Relaxed structures: Sb4S3Te3

Hydrostatic pressure was applied to Sb4S3Te3. The atoms and the lattice relaxed at each pressure.

Sb4S3Te3 (Immm), unstable to distortion according to a learned potential, relaxed in PBEsol (CP2K):
{"group": "Immm", "cell": {"a": 3.963, "b": 6.054, "c": 22.581}, "sites": [["S", "2c", 0, 0, 0.5], ["S", "4i", 0, 0, 0.1022], ["Sb", "4j", 0, 0.5, 0.0932], ["Sb", "4j", 0, 0.5, 0.3134], ["Te", "2b", 0, 0.5, 0.5], ["Te", "4i", 0, 0, 0.3033]]}

Sb4S3Te3 (Immm), at 2 GPa, relaxed in LDA (VASP):
{"group": "Immm", "cell": {"a": 3.705, "b": 5.864, "c": 22.777}, "sites": [["S", "2c", 0, 0, 0.5], ["S", "4i", 0, 0, 0.1032], ["Sb", "4j", 0, 0.5, 0.093], ["Sb", "4j", 0, 0.5, 0.3113], ["Te", "2b", 0, 0.5, 0.5], ["Te", "4i", 0, 0, 0.3021]]}

Sb4S3Te3 (Immm), at 2 GPa, relaxed in PBEsol (CP2K):
{"group": "Immm", "cell": {"a": 3.817, "b": 5.966, "c": 22.882}, "sites": [["S", "2c", 0, 0, 0.5], ["S", "4i", 0, 0, 0.102], ["Sb", "4j", 0, 0.5, 0.0932], ["Sb", "4j", 0, 0.5, 0.3122], ["Te", "2b", 0, 0.5, 0.5], ["Te", "4i", 0, 0, 0.3022]]}

Sb4S3Te3 (Immm), at 4 GPa, relaxed in LDA (VASP):
{"group": "Immm", "cell": {"a": 3.635, "b": 5.82, "c": 22.705}, "sites": [["S", "2c", 0, 0, 0.5], ["S", "4i", 0, 0, 0.1013], ["Sb", "4j", 0, 0.5, 0.0929], ["Sb", "4j", 0, 0.5, 0.3113], ["Te", "2b", 0, 0.5, 0.5], ["Te", "4i", 0, 0, 0.3013]]}

Sb4S3Te3 (Immm), at 4 GPa, relaxed in PBEsol (CP2K):
{"group": "Immm", "cell": {"a": 3.728, "b": 5.903, "c": 22.93}, "sites": [["S", "2c", 0, 0, 0.5], ["S", "4i", 0, 0, 0.1008], ["Sb", "4j", 0, 0.5, 0.0931], ["Sb", "4j", 0, 0.5, 0.3119], ["Te", "2b", 0, 0.5, 0.5], ["Te", "4i", 0, 0, 0.3014]]}

Sb4S3Te3 (Immm), at 8 GPa, relaxed in LDA (VASP):
{"group": "Immm", "cell": {"a": 3.527, "b": 5.73, "c": 22.644}, "sites": [["S", "2c", 0, 0, 0.5], ["S", "4i", 0, 0, 0.0987], ["Sb", "4j", 0, 0.5, 0.0928], ["Sb", "4j", 0, 0.5, 0.3115], ["Te", "2b", 0, 0.5, 0.5], ["Te", "4i", 0, 0, 0.3002]]}

Sb4S3Te3 (Immm), at 8 GPa, relaxed in SCAN (VASP):
{"group": "Immm", "cell": {"a": 3.599, "b": 5.796, "c": 22.625}, "sites": [["S", "2c", 0, 0, 0.5], ["S", "4i", 0, 0, 0.0962], ["Sb", "4j", 0, 0.5, 0.0935], ["Sb", "4j", 0, 0.5, 0.3104], ["Te", "2b", 0, 0.5, 0.5], ["Te", "4i", 0, 0, 0.3002]]}

Sb4S3Te3 (Immm), at 8 GPa, relaxed in PBEsol (CP2K):
{"group": "Immm", "cell": {"a": 3.607, "b": 5.808, "c": 22.868}, "sites": [["S", "2c", 0, 0, 0.5], ["S", "4i", 0, 0, 0.0985], ["Sb", "4j", 0, 0.5, 0.093], ["Sb", "4j", 0, 0.5, 0.3119], ["Te", "2b", 0, 0.5, 0.5], ["Te", "4i", 0, 0, 0.3003]]}
